Computed properties of Cs2Ag2HfSe4 (C222)

The starting structure is a calculated one, made by putting other elements into a structure from the Materials Project or the Crystallography Open Database and relaxing it with the learned potential PET-OMat.

The geometry is from HSE06 (our DFT code, 420 eV cutoff) under symmetry constraints. Single-point runs followed with the hybrid DD-RSH-CAM+SOC (our DFT code). Values from r2SCAN (our DFT code) and the machine-learned potential MACE-MPA-0 follow a separate relaxation.

Computing times, on virtual CPUs of a shared AMD EPYC server
Method | k-points | One run
HSE06 (our DFT code) | 3×3×3 | 63 s on 2 CPUs
r2SCAN (our DFT code) | 5×5×4 | 2.4 min on 1 CPU
rSCAN (VASP) | 5×5×4 | not given
DD-RSH-CAM+SOC (our DFT code) | 3×3×3 | 9.9 min on 6 CPUs
MACE-MPA-0 | n/a | under 1 s on 1 CPU
One run is the wall time to compute the 9-atom cell from scratch, at fixed geometry with those k-points, plus any analysis of its bands, orbitals and charges, which differs between methods. One run of DD-RSH-CAM+SOC (our DFT code) leaves out the run for its permittivity. Semilocal runs correct the energies, forces and stresses of HSE06 (our DFT code) for a coarse k-mesh, and a single run's time leaves them out.

DD-RSH-CAM is a range-separated dielectric-dependent hybrid on PBE, with full exact exchange at short range and a share 1/ε∞ at long range. Its range is here the published mean, and isn't fitted. By the cell's electronic permittivity in r2SCAN, 1/ε∞ is 22.1%. The HSE06 k-mesh is coarse, which can put its gap about 0.05 eV off.

data_Cs2Ag2HfSe4
_symmetry_space_group_name_H-M 'C222'
_symmetry_Int_Tables_number 21
_cell_length_a 6.389
_cell_length_b 14.579
_cell_length_c 6.363
_cell_angle_alpha 90
_cell_angle_beta 90
_cell_angle_gamma 90
loop_
_atom_site_label
_atom_site_fract_x
_atom_site_fract_y
_atom_site_fract_z
Se1 0.2264 0.6024 0.2259
Ag1 0 0 0
Ag2 0 0.5 0.5
Cs1 0.25 0.25 0.2655
Hf1 0 0.5 0

At 0 K, HSE06 finds no imaginary vibration at the zone centre.

Band gap (eV): HSE06 gives 2.66, r2SCAN gives 2.28, DD-RSH-CAM+SOC gives 3.44
Formation energy (eV/atom): HSE06 gives −1.141, r2SCAN gives −1.169, MACE-MPA-0 gives −1.006
Volume per atom (Å³): HSE06 gives 32.93, r2SCAN gives 32.23, MACE-MPA-0 gives 33.30
Bulk modulus (GPa): MACE-MPA-0 gives 20
Harmonic-mean electron mass (m_e): r2SCAN gives 0.349
Harmonic-mean hole mass (m_e): r2SCAN gives 0.82
Shear modulus (GPa): MACE-MPA-0 gives 11
Debye temperature from elasticity (K): MACE-MPA-0 gives 150

In HSE06 the gap is indirect.